Relaxed structures: TiTaSi2

In TiTaSi2, every Ti atom was replaced by Zr or Mo. Each began in the structure of TiTaSi2, and the atoms and the lattice relaxed within its symmetry.

TiTaSi2 (R-3m), relaxed in PBE (VASP):
{"group": "R-3m", "cell": {"a": 3.608, "c": 17.839}, "sites": [["Si", "6c", 0, 0, 0.2518], ["Ta", "3b", 0, 0, 0.5], ["Ti", "3a", 0, 0, 0]]}

TiTaSi2 (R-3m), relaxed in r2SCAN (VASP):
{"group": "R-3m", "cell": {"a": 3.604, "c": 17.761}, "sites": [["Si", "6c", 0, 0, 0.2516], ["Ta", "3b", 0, 0, 0.5], ["Ti", "3a", 0, 0, 0]]}

ZrTaSi2 (R-3m), relaxed in PBE (VASP):
{"group": "R-3m", "cell": {"a": 3.729, "c": 18.217}, "sites": [["Si", "6c", 0, 0, 0.2454], ["Ta", "3b", 0, 0, 0.5], ["Zr", "3a", 0, 0, 0]]}

MoTaSi2 (R-3m), unstable to distortion according to a learned potential, relaxed in PBEsol (GPAW):
{"group": "R-3m", "cell": {"a": 3.598, "c": 17.09}, "sites": [["Mo", "3a", 0, 0, 0], ["Si", "6c", 0, 0, 0.2537], ["Ta", "3b", 0, 0, 0.5]]}

ZrTaSi2 (R-3m), held on the lattice of TiTaSi2, relaxed in PBE (VASP):
{"group": "R-3m", "cell": {"a": 3.608, "c": 17.839}, "sites": [["Si", "6c", 0, 0, 0.2462], ["Ta", "3b", 0, 0, 0.5], ["Zr", "3a", 0, 0, 0]]}
